Relaxed structures: Sc2In3Al3N8

Shear strain was applied to Sc2In3Al3N8 between [100] and [001]. The strain is the decrease of the right angle between them, in hundredths of a radian. Indices refer to the conventional cell of the ordered crystal (Cmm2). On the tetragonal axes of the simpler crystal in which Al and In aren't told apart, [001] is of the type <001> and [100] is of the type <110>. Only the atoms relaxed in the strained cells.

Sc2In3Al3N8 (Cmm2), relaxed in LDA (SIESTA):
{"group": "Cmm2", "cell": {"a": 6.649, "b": 6.669, "c": 9.29}, "sites": [["Al", "2b", 0, 0.5, 0.0197], ["Al", "4c", 0.25, 0.25, 0.2389], ["In", "2b", 0, 0.5, 0.4783], ["In", "4c", 0.25, 0.25, 0.7615], ["N", "4d", 0.2352, 0.5, 0.9041], ["N", "4d", 0.2388, 0, 0.3422], ["N", "4e", 0, 0.2434, 0.6178], ["N", "4e", 0, 0.2648, 0.135], ["Sc", "2a", 0, 0, 0.019], ["Sc", "2a", 0, 0, 0.4841]]}

Sc2In3Al3N8 (Cmm2), +0.75% shear strain between [100] and [001], relaxed in PBE (VASP):
{"group": "Cm", "cell": {"a": 6.747, "b": 6.76, "c": 9.472, "beta": 90.43}, "sites": [["Al", "2a", 0.0004, 0.5, 0.9803], ["Al", "4b", 0.2496, 0.25, 0.7609], ["In", "2a", 0.4988, 0, 0.521], ["In", "4b", 0.2497, 0.25, 0.2389], ["N", "2a", 0.2351, 0.5, 0.0962], ["N", "2a", 0.2389, 0, 0.6576], ["N", "2a", 0.2603, 0.5, 0.658], ["N", "2a", 0.2668, 0, 0.0959], ["N", "4b", 0.0004, 0.2652, 0.8647], ["N", "4b", 0.0009, 0.2432, 0.382], ["Sc", "2a", 0.4986, 0.5, 0.516], ["Sc", "2a", 0.5, 0.5, 0.9816]]}

Sc2In3Al3N8 (Cmm2), +0.75% shear strain between [100] and [001], relaxed in LDA (SIESTA):
{"group": "Cm", "cell": {"a": 6.647, "b": 6.669, "c": 9.292, "beta": 90.43}, "sites": [["Al", "2a", 0.0004, 0.5, 0.9803], ["Al", "4b", 0.2495, 0.25, 0.7611], ["In", "2a", 0.4986, 0, 0.5217], ["In", "4b", 0.2497, 0.25, 0.2385], ["N", "2a", 0.2362, 0.5, 0.096], ["N", "2a", 0.2383, 0, 0.6576], ["N", "2a", 0.2608, 0.5, 0.658], ["N", "2a", 0.2659, 0, 0.0958], ["N", "4b", 0.0004, 0.2648, 0.865], ["N", "4b", 0.001, 0.2434, 0.3823], ["Sc", "2a", 0.4984, 0.5, 0.5159], ["Sc", "2a", 0.5, 0.5, 0.981]]}

Sc2In3Al3N8 (Cmm2), +1.5% shear strain between [100] and [001], relaxed in PBE (VASP):
{"group": "Cm", "cell": {"a": 6.747, "b": 6.76, "c": 9.473, "beta": 90.86}, "sites": [["Al", "2a", 0.0007, 0.5, 0.9803], ["Al", "4b", 0.2492, 0.2501, 0.7609], ["In", "2a", 0.4976, 0, 0.521], ["In", "4b", 0.2494, 0.25, 0.2389], ["N", "2a", 0.2361, 0.5, 0.0963], ["N", "2a", 0.2385, 0, 0.6575], ["N", "2a", 0.2599, 0.5, 0.6582], ["N", "2a", 0.2678, 0, 0.0958], ["N", "4b", 0.0008, 0.2652, 0.8647], ["N", "4b", 0.0017, 0.2433, 0.3821], ["Sc", "2a", 0, 0, 0.9816], ["Sc", "2a", 0.4972, 0.5, 0.516]]}

Sc2In3Al3N8 (Cmm2), +1.5% shear strain between [100] and [001], relaxed in LDA (SIESTA):
{"group": "Cm", "cell": {"a": 6.648, "b": 6.669, "c": 9.292, "beta": 90.86}, "sites": [["Al", "2a", 0.0008, 0.5, 0.9803], ["Al", "4b", 0.2491, 0.25, 0.7611], ["In", "2a", 0.4972, 0, 0.5217], ["In", "4b", 0.2494, 0.25, 0.2385], ["N", "2a", 0.2373, 0.5, 0.0962], ["N", "2a", 0.2378, 0, 0.6574], ["N", "2a", 0.2603, 0.5, 0.6582], ["N", "2a", 0.2669, 0, 0.0956], ["N", "4b", 0.0008, 0.2648, 0.865], ["N", "4b", 0.002, 0.2434, 0.3823], ["Sc", "2a", 0, 0, 0.981], ["Sc", "2a", 0.4969, 0.5, 0.5158]]}

Sc2In3Al3N8 (Cmm2), +2.25% shear strain between [100] and [001], relaxed in PBE (VASP):
{"group": "Cm", "cell": {"a": 6.747, "b": 6.76, "c": 9.473, "beta": 91.29}, "sites": [["Al", "2a", 0.0011, 0.5, 0.9803], ["Al", "4b", 0.2488, 0.2501, 0.7609], ["In", "2a", 0.4963, 0, 0.521], ["In", "4b", 0.249, 0.25, 0.2389], ["N", "2a", 0.237, 0.5, 0.0965], ["N", "2a", 0.238, 0, 0.6573], ["N", "2a", 0.2595, 0.5, 0.6584], ["N", "2a", 0.2687, 0, 0.0957], ["N", "4b", 0.0012, 0.2652, 0.8647], ["N", "4b", 0.0026, 0.2433, 0.3821], ["Sc", "2a", 0, 0, 0.9816], ["Sc", "2a", 0.4958, 0.5, 0.5159]]}

Sc2In3Al3N8 (Cmm2), +2.25% shear strain between [100] and [001], relaxed in LDA (SIESTA):
{"group": "Cm", "cell": {"a": 6.648, "b": 6.669, "c": 9.293, "beta": 91.29}, "sites": [["Al", "2a", 0.0012, 0.5, 0.9803], ["Al", "4b", 0.2487, 0.2501, 0.7611], ["In", "2a", 0.4959, 0, 0.5217], ["In", "4b", 0.2491, 0.2499, 0.2385], ["N", "2a", 0.2373, 0, 0.6572], ["N", "2a", 0.2384, 0.5, 0.0963], ["N", "2a", 0.2599, 0.5, 0.6584], ["N", "2a", 0.2679, 0, 0.0955], ["N", "4b", 0.0013, 0.2648, 0.865], ["N", "4b", 0.003, 0.2434, 0.3823], ["Sc", "2a", 0, 0, 0.9809], ["Sc", "2a", 0.4953, 0.5, 0.5158]]}
